In6Sb5N (P31m)

This crystal was modelled from InN (P63mc) by replacing 83.3% of the N by As in an ordered pattern, then replacing As by Sb.

The geometry is from r2SCAN (VASP, 520 eV cutoff) under symmetry constraints. Values from PBEsol (VASP) and the machine-learned potential MACE-MPA-0 follow a separate relaxation.

Computing times, on virtual CPUs of a shared Intel Xeon server
Method | k-points | One run
r2SCAN (VASP) | 5×5×5 | 6.1 min on 4 CPUs
PBEsol (VASP) | 5×5×5 | 3.6 min on 2 CPUs
r2SCAN+rVV10 (VASP) | 5×5×5 | 11 min on 2 CPUs
HSE06 (VASP) | 3×3×3 | 6.4 min on 16 CPUs
MACE-MPA-0 | n/a | under 1 s on 1 CPU
One run is the wall time to compute the 12-atom cell from scratch, at fixed geometry with those k-points, plus any analysis of its bands, orbitals and charges, which differs between methods.

The density of states is a broadened average over interpolated bands, and can be 20% or more from the value at the Fermi level itself.

The crystal is trigonal (P31m). Its primitive cell in extended XYZ format, in Å:
12
Lattice="-7.675 0 0 3.8375 -6.6467 0 0 0 7.271" pbc="T T T"
Sb -2.558 0 0.892
Sb -2.558 -4.431 0.892
Sb 2.468 -4.275 4.537
Sb -1.099 -2.216 4.537
Sb -5.207 -0.156 4.537
N 1.279 -2.216 0.843
In -2.558 0 3.719
In -2.558 -4.431 3.719
In 1.279 -2.216 3.038
In 2.331 -4.037 0.111
In -0.824 -2.216 0.111
In -5.344 -0.394 0.111

Method | Formation energy (eV/atom) | Volume per atom (Å³) | Bulk modulus (GPa) | Density of states within 0.4 eV of E_F (states/eV per atom)
r2SCAN | −0.134 | 30.91 | n/a | 0.07
PBEsol | 0.009 | 30.37 | n/a | 0.11
MACE-MPA-0 | −0.039 | 31.43 | 48 | n/a

It has no band gap in r2SCAN, and the states at the Fermi level are mainly Sb p and In p.

At 0 K, MACE-MPA-0 finds no imaginary vibration at the zone centre.